HfTa5Si4 (P4/m)

HfTa5Si4 was modelled from Nb3Si2 (P4/mbm) by replacing 83.3% of the Nb by Ta in an ordered pattern, then replacing Nb by Hf.

Structure relaxed by r2SCAN in the program VASP. Also run on that structure: the hybrid HSE06 (VASP). Relaxed separately: the machine-learned potential PET-OMat-S and optPBE-vdW (VASP).

Computing times, on virtual CPUs of a shared Intel Xeon server
Method | k-points | One run
r2SCAN (VASP) | 5×5×9 | not given
r2SCAN (GPAW) | 5×5×9 | 2.8 min on 4 CPUs
optPBE-vdW (VASP) | 5×5×9 | not given
HSE06 (VASP) | 6×6×10 | not given
PET-OMat-S | n/a | under 1 s on 1 CPU
One run is the wall time to compute the 10-atom cell from scratch, at fixed geometry with those k-points, plus any analysis of its bands, orbitals and charges, which differs between methods. HSE06 (VASP) takes its exact exchange from every second k-point along each axis.

HSE06 tends to make a metal's bands too wide and its moments too large, so a GGA is often nearer to measurement. optPBE-vdW is a nonlocal van der Waals functional whose exchange was fitted to molecular dimers. The density of states is a broadened average over interpolated bands, and can be 20% or more from the value at the Fermi level itself.

Property | Method and value
Formation energy (eV/atom) | r2SCAN gives −0.635, PET-OMat-S gives −0.607
Volume per atom (Å³) | r2SCAN gives 15.93, PET-OMat-S gives 16.16, optPBE-vdW gives 16.31
Bulk modulus (GPa) | PET-OMat-S gives 196
Density of states at E_F (states/eV per atom) | r2SCAN gives 0.47, HSE06 gives 0.37, optPBE-vdW gives 0.52

It has no band gap in r2SCAN, and the states at the Fermi level are mainly Ta d. It has none in HSE06 either.

At 0 K, PET-OMat-S finds no imaginary vibration in a supercell of 20 atoms.

data_HfTa5Si4
_symmetry_space_group_name_H-M 'P4/m'
_symmetry_Int_Tables_number 83
_cell_length_a 6.759
_cell_length_b 6.759
_cell_length_c 3.487
_cell_angle_alpha 90
_cell_angle_beta 90
_cell_angle_gamma 90
loop_
_atom_site_label
_atom_site_fract_x
_atom_site_fract_y
_atom_site_fract_z
Si1 0.1279 0.3746 0
Hf1 0 0 0
Ta1 0.5 0.5 0
Ta2 0.3316 0.173 0.5